GaB3N2P2 (Pmm2)

This crystal was derived from AlB3N2As2 (Pmm2; itself made from BN by substitution) by replacing Al by Ga, then replacing As by P.

The geometry is from rVV10 (VASP, 520 eV cutoff) under symmetry constraints. Single-point runs followed with the hybrid HSE06@PBE (GPAW), LDA+SOC (our DFT code) and r2SCAN (our DFT code).

Computing times, on virtual CPUs of a shared Intel Xeon (Granite Rapids) server
Method | k-points | One run
rVV10 (VASP) | 11×5×7 | not given
LDA+SOC (our DFT code) | 11×5×7 | 2.8 min on 1 CPU
r2SCAN (our DFT code) | 11×5×7 | 73 s on 1 CPU
HSE06@PBE (GPAW) | 6×3×4 | not given
One run is the wall time to compute the 8-atom cell from scratch, at fixed geometry with those k-points, plus any analysis of its bands, orbitals and charges, which differs between methods.

A machine-learned potential finds that this structure, once disturbed, distorts and gains at least 200 meV per atom. The HSE06@PBE k-mesh misses a band edge, which was reached by a step of 0.12 eV along the rVV10 bands. The formation energy's elemental references include orthorhombic P. In rVV10, the conduction edge lies off the points of symmetry and was only roughly located, which at times puts the electron mass 10% or more off. The geometry comes from the rVV10 functional, which tends to make lattice constants too large, by up to about 3%.

The crystal is orthorhombic (Pmm2). Its primitive cell in fractional coordinates:
a, b, c = 3.075, 6.764, 5.375 Å; α, β, γ = 90°, 90°, 90°
B 0.5 0.5 0.0212
B 0.5 0 0.5619
B 0 0.5 0.6077
N 0.5 0 0.3047
N 0.5 0.5 0.7413
Ga 0 0 0.1319
P 0 0.5 0.2282
P 0 0 0.7364

Ga has 2 N at 1.80 and 1 P at 2.13 Å.

Property | Method and value
Band gap (eV) | rVV10 gives 0.57, HSE06@PBE gives 1.22, LDA+SOC gives 0.47, r2SCAN gives 0.81
Formation energy (eV/atom) | rVV10 gives −0.095
Volume per atom (Å³) | rVV10 gives 13.98
Harmonic-mean electron mass (m_e) | rVV10 gives 0.504, r2SCAN gives 0.495
Harmonic-mean hole mass (m_e) | rVV10 gives 0.42, r2SCAN gives 0.43

In rVV10 the gap is indirect; the valence edge is mainly P p. The tight-binding model GFN1-xTB has no result, as it relaxes the crystal to another structure.